Relaxed structures: Co2Cu2Al

Films of Co2Cu2Al with (110) faces were cut to different thicknesses. Each has the bulk's composition, and bare surfaces. Indices refer to the conventional cell of the ordered crystal (Imm2). The in-plane lattice was held at the bulk's, and all atoms relaxed.

The (110) surface of Co2Cu2Al (Imm2), 4.1 Å film, spin-polarized, relaxed in PBEsol (GPAW):
10
Lattice="4.2437 0 0 -2.1218 6.5159 0 0 0 15.0625" pbc="T T F"
Al 2.6 2.585 6.32
Cu 0.469 3.91 6.495
Cu -1.668 5.222 6.469
Co 2.586 0.073 6.609
Co 0.468 1.242 6.586
Co 1.01 0.073 8.453
Co 3.129 1.242 8.477
Cu -1.116 3.91 8.568
Cu 1.021 5.222 8.594
Al 0.997 2.585 8.742

The (110) surface of Co2Cu2Al (Imm2), 6.2 Å film, spin-polarized, relaxed in PBEsol (GPAW):
15
Lattice="4.2437 0 0 -2.1218 6.5159 0 0 0 17.125" pbc="T T F"
Al 2.601 2.573 6.279
Cu 0.455 3.928 6.465
Cu -1.678 5.238 6.495
Co 2.557 0.08 6.608
Co 0.458 1.234 6.602
Co 0.983 0.05 8.563
Co 3.105 1.237 8.563
Al 0.983 2.585 8.563
Cu -1.139 3.907 8.563
Cu 0.983 5.21 8.563
Co 3.653 0.08 10.517
Co 1.509 1.234 10.523
Cu -0.599 5.238 10.63
Cu 1.511 3.928 10.66
Al -0.635 2.573 10.846

The (110) surface of Co2Cu2Al (Imm2), 8.3 Å film, spin-polarized, relaxed in PBEsol (GPAW):
20
Lattice="4.2437 0 0 -2.1218 6.5159 0 0 0 19.1875" pbc="T T F"
Al 2.596 2.574 6.265
Cu 0.45 3.932 6.457
Cu -1.691 5.244 6.477
Co 2.542 0.085 6.624
Co 0.44 1.232 6.594
Al 1.016 2.572 8.537
Cu -1.128 3.926 8.529
Co 0.991 0.043 8.553
Co 3.123 1.233 8.582
Cu 0.996 5.222 8.579
Co 3.589 0.043 10.634
Co 1.457 1.233 10.606
Cu -0.659 5.222 10.609
Al -0.679 2.572 10.65
Cu 1.464 3.926 10.659
Co 2.038 0.085 12.564
Co -0.103 1.232 12.593
Cu -0.114 3.932 12.73
Cu 2.027 5.244 12.711
Al 1.984 2.574 12.922
